Relaxed structures: GeSi4

In GeSi4, one Si atom in 24 (site 1 of 8) was replaced by Mg or P. All runs used one cell of 30 atoms, in which the atoms and the lattice relaxed.

GeSi4 (Cm), relaxed in PBE (Quantum ESPRESSO):
{"group": "Cm", "cell": {"a": 6.761, "b": 3.905, "c": 16.063, "beta": 98.03}, "sites": [["Ge", "2a", 0.1003, 0, 0.3008], ["Ge", "2a", 0.2999, 0, 0.8994], ["Si", "2a", 0.0004, 0.5, 0.5012], ["Si", "2a", 0.0494, 0, 0.1484], ["Si", "2a", 0.1506, 0.5, 0.9516], ["Si", "2a", 0.1999, 0.5, 0.1], ["Si", "2a", 0.249, 0, 0.7471], ["Si", "2a", 0.3499, 0.5, 0.5499], ["Si", "2a", 0.3995, 0.5, 0.6987], ["Si", "2a", 0.451, 0, 0.3529]]}

Mg substituting for Si (site 1 of 8) in GeSi4 (Cm), 1 in 24, spin-polarized, relaxed in PBE (Quantum ESPRESSO):
30
Lattice="-5.901 3.4093 0.0041 5.899 3.4058 -0.0081 -1.9498 -1.1257 -15.9674" pbc="T T T"
Si 0.15 0.087 -14.422
Si -1.945 3.253 -14.417
Si 1.842 3.504 -14.421
Si -3.919 2.288 -13.611
Si 0.02 2.277 -13.615
Mg 3.948 2.28 -13.606
Ge -3.929 2.278 -11.159
Ge 0.006 2.273 -11.163
Ge 3.933 2.271 -11.004
Si -1.963 1.15 -10.311
Si 1.96 1.131 -10.308
Si 0.012 4.54 -10.315
Si 1.962 1.133 -7.94
Si -1.964 1.152 -7.939
Si 0.014 4.539 -7.943
Si -0.003 -0.002 -7.195
Si -1.962 3.419 -7.183
Si 1.978 3.406 -7.187
Si 0.003 0.002 -4.825
Si -1.961 3.415 -4.805
Si 1.975 3.41 -4.809
Si -3.934 2.279 -4.059
Si 0.005 2.268 -4.063
Si 3.946 2.278 -4.057
Ge -3.938 2.284 -1.624
Ge 0.007 2.263 -1.628
Ge 3.952 2.282 -1.628
Si 1.991 1.15 -0.795
Si -1.976 1.151 -0.788
Si 0.006 4.529 -0.792

P substituting for Si (site 1 of 8) in GeSi4 (Cm), 1 in 24, relaxed in PBE (Quantum ESPRESSO):
30
Lattice="-5.8552 3.3754 0.0039 5.8596 3.383 -0.0077 -1.9374 -1.1186 -15.8224" pbc="T T T"
Si 0.017 0.01 -14.232
Si -1.939 3.394 -14.232
Si 1.974 3.382 -14.236
Si -3.882 2.255 -13.464
Si 0.017 2.269 -13.468
P 3.926 2.266 -13.502
Ge -3.896 2.252 -11.064
Ge 0.007 2.259 -11.068
Ge 3.911 2.258 -11.058
Si -1.941 1.138 -10.254
Si 1.95 1.126 -10.26
Si 0.02 4.508 -10.258
Si -1.944 1.119 -7.897
Si 1.968 1.136 -7.899
Si 0.002 4.515 -7.901
Si 0.011 0.006 -7.132
Si -1.941 3.38 -7.135
Si 1.961 3.387 -7.139
Si 0.007 0.004 -4.76
Si -1.946 3.379 -4.771
Si 1.958 3.383 -4.775
Si -3.894 2.252 -4
Si 0.008 2.261 -4.003
Si 3.91 2.257 -4.016
Ge -3.899 2.246 -1.575
Ge 0 2.258 -1.579
Ge 3.9 2.251 -1.587
Si -1.939 1.116 -0.755
Si 1.943 1.122 -0.761
Si 0.002 4.521 -0.759
